Relaxed structures: Sc2Si2O7

Biaxial strain was applied to Sc2Si2O7 in the (001) plane. Positive strain is tensile. The atoms and the rest of the lattice relaxed, so that the only stress is the imposed one.

Sc2Si2O7 (C2/m), -3% biaxial strain in the (001) plane, relaxed in PBEsol (VASP):
{"group": "C2/m", "cell": {"a": 6.292, "b": 8.247, "c": 4.828, "beta": 101.52}, "sites": [["O", "2c", 0, 0, 0.5], ["O", "4i", 0.0998, 0.5, 0.2797], ["O", "8j", 0.2395, 0.1625, 0.2181], ["Sc", "4g", 0, 0.3073, 0], ["Si", "4i", 0.2336, 0, 0.4125]]}

Sc2Si2O7 (C2/m), -3% biaxial strain in the (001) plane, other dimensions held, relaxed in PBEsol (VASP):
{"group": "C2/m", "cell": {"a": 6.292, "b": 8.247, "c": 4.696, "beta": 102.26}, "sites": [["O", "2c", 0, 0, 0.5], ["O", "4i", 0.0985, 0.5, 0.2754], ["O", "8j", 0.241, 0.1632, 0.2194], ["Sc", "4g", 0, 0.3065, 0], ["Si", "4i", 0.2325, 0, 0.4116]]}
